LiZnSn (F-43m)

This crystal was built from AgZnSn (F-43m) by replacing Ag by Li.

Our DFT code relaxed the cell in r2SCAN, with our DFT code's soft PAW datasets, plane waves to 500 eV, Gaussian smearing of 0.1 eV. A copy was also relaxed with the hybrid HSE06 (our DFT code).

Computing times, on virtual CPUs of a shared AMD EPYC server
Method | k-points | One run
r2SCAN (our DFT code) | 11×11×11 | 23 s on 1 CPU
TPSS (VASP) | 11×11×11 | not given
SCAN+rVV10 (VASP) | 11×11×11 | not given
HSE06 (our DFT code) | 9×9×9 | 24 s on 4 CPUs
One run is the wall time to compute the 3-atom cell from scratch, at fixed geometry with those k-points, plus any analysis of its bands, orbitals and charges, which differs between methods.

A machine-learned potential finds that this structure, once disturbed, distorts and gains at least 178 meV per atom. The plasma energy is the unscreened one, from the bands' slopes on the Fermi surface, which was sampled on a fine grid of its own, and not on the k-mesh. It is not the plasmon's energy, which is shifted by transitions between bands. Among metals that have been measured, Drude fits to optical data mostly come within 10% of such values for simple and noble metals. They are up to about 40% lower for transition metals and their compounds, and lower still for strongly correlated ones. The product ρλ of resistivity and mean free path follows from the Fermi surface alone, which was sampled on a fine grid of its own, and not on the k-mesh. It assumes one mean free path λ for all electrons, and gives neither ρ nor λ by itself. The smaller it is, the less resistivity a thin film's or wire's surfaces add. As a guide to real films it is rough: among metals that have been measured, fits to resistivity against thickness match it for some, and are larger for most, at times tenfold. HSE06 tends to make a metal's bands too wide and its moments too large, so a GGA is often nearer to measurement.

The crystal is cubic (F-43m). Its primitive cell in JSON:
{"lattice_angstrom": [[0.0, 3.0627, 3.0627], [3.0627, 0.0, 3.0627], [3.0627, 3.0627, 0.0]], "species": ["Zn", "Li", "Sn"], "fractional": [[0.75, 0.75, 0.75], [0.0, 0.0, 0.0], [0.25, 0.25, 0.25]]}

At 0 K, PBEsol in our DFT code finds no imaginary vibration at the zone centre, though the machine-learned potential PET-OMAD-S finds a vibration that is very soft or unstable. In r2SCAN it is unstable against its elements.

Formation energy (eV/atom): r2SCAN gives 0.031, HSE06 gives 0.018
Volume per atom (Å³): r2SCAN gives 19.15, HSE06 gives 19.57
Drude plasma energy (mean over directions), in eV: r2SCAN gives 8.39
Resistivity times mean free path, ρλ (mean over directions), in 10⁻¹⁶ Ω m²: r2SCAN gives 8.53

It has no band gap in r2SCAN, and the states at the Fermi level are mainly Sn p. It has none in HSE06 either.